Relaxed structures: Y6Ga2O

In Y6Ga2O, a fraction x of the Ga atoms was replaced by Lu. Every composition used one cell of 9 atoms with 2 of these sites, and the atoms and the lattice relaxed.

Y6Ga2O (Fm-3m), relaxed in MS1 (VASP):
{"group": "Fm-3m", "cell": {"a": 9.523}, "sites": [["Ga", "8c", 0.25, 0.25, 0.25], ["O", "4a", 0, 0, 0], ["Y", "24e", 0, 0, 0.2473]]}

Y6LuGaO (F-43m), relaxed in PBEsol (VASP):
{"group": "F-43m", "cell": {"a": 9.658}, "sites": [["Ga", "4c", 0.25, 0.25, 0.25], ["Lu", "4d", 0.25, 0.25, 0.75], ["O", "4a", 0, 0, 0], ["Y", "24f", 0, 0, 0.2449]]}

Y6LuGaO (F-43m), relaxed in MS1 (VASP):
{"group": "F-43m", "cell": {"a": 9.835}, "sites": [["Ga", "4c", 0.25, 0.25, 0.25], ["Lu", "4d", 0.25, 0.25, 0.75], ["O", "4a", 0, 0, 0], ["Y", "24f", 0, 0, 0.2445]]}

Y6Lu2O (Fm-3m), relaxed in PBEsol (VASP):
{"group": "Fm-3m", "cell": {"a": 9.846}, "sites": [["Lu", "8c", 0.25, 0.25, 0.25], ["O", "4a", 0, 0, 0], ["Y", "24e", 0, 0, 0.2416]]}

Y6Lu2O (Fm-3m), relaxed in MS1 (VASP):
{"group": "Fm-3m", "cell": {"a": 10.025}, "sites": [["Lu", "8c", 0.25, 0.25, 0.25], ["O", "4a", 0, 0, 0], ["Y", "24e", 0, 0, 0.2405]]}
